Relaxed structures: MoWTe4

In MoWTe4, every Te atom was replaced by S or Se. Each began in the structure of MoWTe4, and the atoms and the lattice relaxed within its symmetry.

MoWTe4 (P-6m2), relaxed in rVV10:
{"group": "P-6m2", "cell": {"a": 3.598, "c": 14.241}, "sites": [["Mo", "1d", "1/3", "2/3", 0.5], ["Te", "2g", 0, 0, 0.3719], ["Te", "2h", "1/3", "2/3", 0.1285], ["W", "1a", 0, 0, 0]]}
